Computed properties of V2TaMoC4 (C2/m)

The starting structure is that of HfTaC2 (R-3m), with half of the Ta replaced by Mo and Hf replaced by V in one ordered arrangement.

The geometry is from PBEsol (420 eV cutoff) under symmetry constraints. Values from the machine-learned potential PET-OMAD-S follow a separate relaxation.

Computing times, on virtual CPUs of a shared Intel Xeon (Granite Rapids) server
Method | k-points | One run
PBEsol | 12×12×7 | 1.7 min on 2 CPUs
r2SCAN | 12×12×7 | 2 min on 2 CPUs
PET-OMAD-S | n/a | under 1 s on 1 CPU
One run is the wall time to compute the 8-atom cell from scratch, at fixed geometry with those k-points, plus any analysis of its bands, orbitals and charges, which differs between methods.

The density of states is a broadened average over interpolated bands, and can be 20% or more from the value at the Fermi level itself. PBEsol: This metal's phonons change too much with the k-mesh or smearing to give. The formation energy's elemental references include diamond-cubic C.

Monoclinic, C2/m (No. 12), with a = 9.943 Å, b = 3.011 Å, c = 5.254 Å, β = 99.9°
C 4i (0.868, 0, 0.123), 4i (0.367, 0, 0.623)
V 4i (0.245, 0, 0.239)
Mo 2b (0, 1/2, 0)
Ta 2c (0, 0, 1/2)

Formation energy (eV/atom): PBEsol gives −0.409, PET-OMAD-S gives −0.406
Volume per atom (Å³): PBEsol gives 9.68, PET-OMAD-S gives 9.69
Bulk modulus (GPa): PBEsol gives 330, PET-OMAD-S gives 294
Density of states at E_F (states/eV per atom): PBEsol gives 0.45
Shear modulus (GPa): PBEsol gives 209, PET-OMAD-S gives 159
Debye temperature from elasticity (K): PBEsol gives 739, PET-OMAD-S gives 649

It has no band gap in PBEsol, and the states at the Fermi level are mainly V d and Mo d.

At 0 K, PET-OMAD-S finds it unstable, with imaginary vibration at the zone centre (down to 90i cm⁻¹).